Relaxed structures: W3GeSi5

In W3GeSi5, one Si atom in 15 (next to 3 Ge, 2 Si and 5 W) was replaced by Al or As. All runs used one cell of 27 atoms, in which the atoms and the lattice relaxed.

As substituting for Si (next to 3 Ge, 2 Si and 5 W) in W3GeSi5 (Fmm2), 1 in 15, relaxed in PBEsol:
{"group": "Fmm2", "cell": {"a": 13.695, "b": 13.698, "c": 7.908}, "sites": [["As", "4a", 0, 0, 0.0014], ["Ge", "4a", 0, 0, 0.3399], ["Ge", "8d", 0.1698, 0, 0.8322], ["Si", "8c", 0, 0.1685, 0.5024], ["Si", "8c", 0, 0.1697, 0.829], ["Si", "8d", 0.1665, 0, 0.5027], ["Si", "16e", 0.1667, 0.1665, 0.3314], ["Si", "16e", 0.167, 0.169, 0.0019], ["W", "4a", 0, 0, 0.6671], ["W", "8c", 0, 0.1679, 0.1647], ["W", "8d", 0.1663, 0, 0.1672], ["W", "16e", 0.1668, 0.1679, 0.6655]]}
